Relaxed structures: LaAuZn2In

In LaAuZn2In, a fraction x of the In atoms was replaced by Ga. Every composition used one cell of 10 atoms with 2 of these sites, and the atoms and the lattice relaxed.

LaAuZn2In (F222), relaxed in PBEsol (our DFT code) (doubtful: the k-mesh, or the interpolation on it, may be too coarse):
{"group": "F222", "cell": {"a": 6.131, "b": 6.152, "c": 11.023}, "sites": [["Au", "4d", 0.25, 0.25, 0.75], ["In", "4c", 0.25, 0.25, 0.25], ["La", "4a", 0, 0, 0], ["Zn", "8g", 0, 0, 0.3905]]}

LaAuZn2In (F222), relaxed in SG4 (VASP) (doubtful: the k-mesh, or the interpolation on it, may be too coarse):
{"group": "F222", "cell": {"a": 6.112, "b": 6.133, "c": 11.087}, "sites": [["Au", "4d", 0.25, 0.25, 0.75], ["In", "4c", 0.25, 0.25, 0.25], ["La", "4a", 0, 0, 0], ["Zn", "8g", 0, 0, 0.3907]]}

LaAuZn2In (F222), relaxed in r2SCAN (our DFT code) (doubtful: the k-mesh, or the interpolation on it, may be too coarse):
{"group": "F222", "cell": {"a": 6.223, "b": 6.244, "c": 11.027}, "sites": [["Au", "4d", 0.25, 0.25, 0.75], ["In", "4c", 0.25, 0.25, 0.25], ["La", "4a", 0, 0, 0], ["Zn", "8g", 0, 0, 0.3895]]}

LaAuZn2In (F222), relaxed in HSE06 (our DFT code) (doubtful: the k-mesh, or the interpolation on it, may be too coarse):
{"group": "F222", "cell": {"a": 6.235, "b": 6.259, "c": 11.158}, "sites": [["Au", "4d", 0.25, 0.25, 0.75], ["In", "4c", 0.25, 0.25, 0.25], ["La", "4a", 0, 0, 0], ["Zn", "8g", 0, 0, 0.3893]]}

LaAuZn2In (F222), relaxed in AM05 (SIESTA) (doubtful: the k-mesh, or the interpolation on it, may be too coarse):
{"group": "F222", "cell": {"a": 6.039, "b": 6.046, "c": 11.219}, "sites": [["Au", "4d", 0.25, 0.25, 0.75], ["In", "4c", 0.25, 0.25, 0.25], ["La", "4a", 0, 0, 0], ["Zn", "8g", 0, 0, 0.3928]]}

La2Au2Zn4InGa (C222), relaxed in SG4 (VASP) (doubtful: the k-mesh, or the interpolation on it, may be too coarse):
{"group": "C222", "cell": {"a": 6.109, "b": 10.762, "c": 6.13}, "sites": [["Au", "2a", 0, 0, 0], ["Au", "2c", 0, 0.5, 0.5], ["Ga", "2b", 0, 0.5, 0], ["In", "2d", 0, 0, 0.5], ["La", "4k", 0.25, 0.25, 0.7506], ["Zn", "8l", 0.2394, 0.3627, 0.2406]]}

La2Au2Zn4InGa (C222), relaxed in r2SCAN (our DFT code) (doubtful: the k-mesh, or the interpolation on it, may be too coarse):
{"group": "C222", "cell": {"a": 6.224, "b": 10.695, "c": 6.236}, "sites": [["Au", "2a", 0, 0, 0], ["Au", "2c", 0, 0.5, 0.5], ["Ga", "2d", 0, 0, 0.5], ["In", "2b", 0, 0.5, 0], ["La", "4k", 0.25, 0.25, 0.7481], ["Zn", "8l", 0.2393, 0.1357, 0.2594]]}

La2Au2Zn4InGa (C222), relaxed in HSE06 (our DFT code) (doubtful: the k-mesh, or the interpolation on it, may be too coarse):
{"group": "C222", "cell": {"a": 6.224, "b": 10.87, "c": 6.24}, "sites": [["Au", "2a", 0, 0, 0], ["Au", "2c", 0, 0.5, 0.5], ["Ga", "2d", 0, 0, 0.5], ["In", "2b", 0, 0.5, 0], ["La", "4k", 0.25, 0.25, 0.749], ["Zn", "8l", 0.2399, 0.1359, 0.2589]]}

La2Au2Zn4InGa (C222), relaxed in AM05 (SIESTA) (doubtful: the k-mesh, or the interpolation on it, may be too coarse):
{"group": "C222", "cell": {"a": 6.048, "b": 10.833, "c": 6.071}, "sites": [["Au", "2a", 0, 0, 0], ["Au", "2c", 0, 0.5, 0.5], ["Ga", "2b", 0, 0.5, 0], ["In", "2d", 0, 0, 0.5], ["La", "4k", 0.25, 0.25, 0.7489], ["Zn", "8l", 0.2392, 0.3611, 0.2398]]}

LaAuZn2Ga (F222), relaxed in PBEsol (our DFT code) (doubtful: the k-mesh, or the interpolation on it, may be too coarse):
{"group": "F222", "cell": {"a": 6.125, "b": 6.132, "c": 10.413}, "sites": [["Au", "4d", 0.25, 0.25, 0.75], ["Ga", "4c", 0.25, 0.25, 0.25], ["La", "4a", 0, 0, 0], ["Zn", "8g", 0, 0, 0.3838]]}

LaAuZn2Ga (F222), relaxed in HSE06 (our DFT code) (doubtful: the k-mesh, or the interpolation on it, may be too coarse):
{"group": "F222", "cell": {"a": 6.215, "b": 6.221, "c": 10.594}, "sites": [["Au", "4d", 0.25, 0.25, 0.75], ["Ga", "4c", 0.25, 0.25, 0.25], ["La", "4a", 0, 0, 0], ["Zn", "8g", 0, 0, 0.3828]]}
